K2AgTlI4 (P2/m)

K2AgTlI4 was modelled from K2NaTlI4 (P2/m) by replacing Na by Ag.

r2SCAN: meta-GGA DFT (our DFT code), gave the structure
HSE06: hybrid DFT (our DFT code), at the r2SCAN geometry
PBEsol: plane-wave DFT (our DFT code), relaxed for itself

Computing times, on virtual CPUs of a shared AMD EPYC server
Method | k-points | One run
r2SCAN (our DFT code) | 4×6×4 | 1.7 min on 1 CPU
PBEsol (our DFT code) | 4×6×4 | 58 s on 1 CPU
rSCAN (VASP) | 4×6×4 | not given
TASK (VASP) | 4×6×4 | not given
sX-LDA (VASP) | 2×3×2 | not given
HSE06 (our DFT code) | 2×3×2 | 82 s on 1 CPU
One run is the wall time to compute the 8-atom cell from scratch, at fixed geometry with those k-points, plus any analysis of its bands, orbitals and charges, which differs between methods.

A machine-learned potential finds that this structure, once disturbed, distorts and gains at least 17 meV per atom. Spin-orbit coupling is left out of the properties listed below, though the crystal holds I and Tl. The formation energy's elemental references include the I2 molecule.

Property | Method and value
Band gap (eV) | r2SCAN gives 3.05, HSE06 gives 3.45, PBEsol gives 2.43
Formation energy (eV/atom) | r2SCAN gives −1.184, PBEsol gives −1.028
Volume per atom (Å³) | r2SCAN gives 40.46, PBEsol gives 38.31
Bulk modulus (GPa) | PBEsol gives 14
Harmonic-mean electron mass (m_e) | r2SCAN gives 0.436, PBEsol gives 0.401
Harmonic-mean hole mass (m_e) | r2SCAN gives 1.45, PBEsol gives 1.13

In r2SCAN the gap is indirect; the valence edge is mainly I p and Tl s. TASK in the program VASP disagrees on the harmonic-mean electron mass, giving 0.634 m_e.

At 0 K, r2SCAN finds it unstable, with imaginary vibration at the zone centre (down to 32i cm⁻¹).

data_K2AgTlI4
_symmetry_space_group_name_H-M 'P2/m'
_symmetry_Int_Tables_number 10
_cell_length_a 8.26
_cell_length_b 4.919
_cell_length_c 8.44
_cell_angle_alpha 90
_cell_angle_beta 109.27
_cell_angle_gamma 90
loop_
_atom_site_label
_atom_site_fract_x
_atom_site_fract_y
_atom_site_fract_z
Ag1 0.5 0.5 0
K1 0 0 0
K2 0 0.5 0.5
I1 0.7356 0 0.234
I2 0.2823 0.5 0.217
Tl1 0.5 0 0.5